Relaxed structures: ZrTi2O

Shear strain was applied to ZrTi2O between [001] and [100]. The strain is the decrease of the right angle between them, in hundredths of a radian. Only the atoms relaxed in the strained cells.

ZrTi2O (Cmmm), +1.8% shear strain between [001] and [100], relaxed in PBE (VASP):
{"group": "C2/m", "cell": {"a": 4.931, "b": 8.114, "c": 6.069, "beta": 91.03}, "sites": [["O", "4e", 0.25, 0.25, 0], ["Ti", "8j", 0.0032, 0.3368, 0.2533], ["Zr", "2a", 0, 0, 0], ["Zr", "2c", 0, 0, 0.5]]}

ZrTi2O (Cmmm), +3.6% shear strain between [001] and [100], relaxed in PBE (VASP):
{"group": "C2/m", "cell": {"a": 4.932, "b": 8.114, "c": 6.069, "beta": 92.06}, "sites": [["O", "4e", 0.25, 0.25, 0], ["Ti", "8j", 0.0066, 0.3366, 0.2534], ["Zr", "2a", 0, 0, 0], ["Zr", "2c", 0, 0, 0.5]]}

ZrTi2O (Cmmm), +5.4% shear strain between [001] and [100], relaxed in PBE (VASP):
{"group": "C2/m", "cell": {"a": 4.933, "b": 8.114, "c": 6.071, "beta": 93.09}, "sites": [["O", "4e", 0.25, 0.25, 0], ["Ti", "8j", 0.0101, 0.3363, 0.2536], ["Zr", "2a", 0, 0, 0], ["Zr", "2c", 0, 0, 0.5]]}
